Magnetic moments of MgDyCr (Pnma)

The starting structure is that of EuPtCd (Pnma), with Eu replaced by Dy, Pt replaced by Cr, and Cd replaced by Mg.

VASP relaxed the atoms and the lattice in PBE, with PBE PAW potentials (Mg, Cr_pv, Dy_3), a 520 eV cutoff, Gaussian smearing of 0.1 eV and 4×6×3 k-points along the computed cell's own vectors. The spins are collinear and spin–orbit coupling is left out, so no moment has an orbital part. An atom's moment is the part within a sphere round it, so the atoms' moments needn't add up to the cell's. In a test, such moments on V to Ni lay typically 0.2 to 0.4 μB from measured ordered moments. In a test, a search of spin orders like the one below ended with antiparallel spins for three in four known antiferromagnets, and with parallel ones for seven in eight ferromagnets.

Computing times, on virtual CPUs of a shared Intel Xeon server
Method | k-points | Work | Runs | Total CPU time
PBE (VASP) | 4×6×3 | 1 cell of 12 atoms, relaxed | 10 | 8.2 h
A total includes any relaxation, mostly from another method's geometry, and further runs for band edges, spin states, other properties or references, whose cells and meshes can differ.

The 4f electrons of Dy are frozen in the core, as in Dy³⁺, so no computed moment includes theirs. By Hund's rules the free ion has 10 μB, from spin and orbit together, and a crystal's field can lower that. The PBE formation energy is against the pure elements, each relaxed by the same method, and has no fitted corrections. In a test on known compounds, such values lay typically 0.05 eV per atom from measured enthalpies, and over 0.18 in one case of ten.

The crystal is orthorhombic (Pnma). Its 12-atom cell in POSCAR format:
MgDyCr
1.0
6.7963 0 0
0 4.5855 0
0 0 8.9565
Mg Cr Dy
4 4 4
Direct
0.6426 0.25 0.9556
0.1426 0.25 0.5444
0.3574 0.75 0.0444
0.8574 0.75 0.4556
0.7435 0.25 0.6448
0.2435 0.25 0.8552
0.2565 0.75 0.3552
0.7565 0.75 0.1448
0.5479 0.25 0.3245
0.0479 0.25 0.1755
0.4521 0.75 0.6755
0.9521 0.75 0.8245

Spin moments in μB, without the 4f electrons of Dy, in the same order of atoms:
PBE: −0.01 −0.01 −0.01 −0.01 3.52 3.52 3.52 3.52 −0.04 −0.04 −0.04 −0.04

Property | Method and value
Net spin moment of the 12-atom cell, without the 4f electrons of Dy | PBE gives 15.06 μB
Formation energy | PBE gives 0.300 eV/atom
Volume | PBE gives 23.26 Å³ per atom

In PBE the state given has parallel spins, and no gap or one of under 0.1 eV. Its spins started with sizes of 3 μB on Cr. The crystal was first relaxed from a start with parallel spins, and two other patterns of signs were then tried at that geometry. The first state is the one given. The nearest other had antiparallel spins that cancel, and lay 75 meV per atom of Cr above it. An order that wasn't tried may lie lower. The relaxation kept the symmetry of the atoms and their starting spins. Any distortions of under 0.02 Å were then averaged out.

As the formation energy is positive, the crystal is unstable against its elements in this method.